Relaxed structures: YAl2N3

In YAl2N3, every Y atom was replaced by Sc, Ti or In. Each began in the structure of YAl2N3, and the atoms and the lattice relaxed within its symmetry.

TiAl2N3 (Cmcm), relaxed in PBEsol (GPAW):
{"group": "Cmcm", "cell": {"a": 10.237, "b": 5.81, "c": 4.154}, "sites": [["Al", "8g", 0.168, 0.1632, 0.75], ["N", "4c", 0, 0.3107, 0.75], ["N", "8g", 0.1727, 0.1652, 0.25], ["Ti", "4c", 0, 0.3409, 0.25]]}

InAl2N3 (Cmc21), held on the lattice of YAl2N3, relaxed in PBEsol (GPAW):
{"group": "Cmc2_1", "cell": {"a": 10.132, "b": 5.755, "c": 5.104}, "sites": [["Al", "8b", 0.1713, 0.1634, 0.9886], ["In", "4a", 0, 0.3222, 0.4779], ["N", "4a", 0, 0.299, 0.9083], ["N", "8b", 0.1839, 0.1509, 0.3623]]}
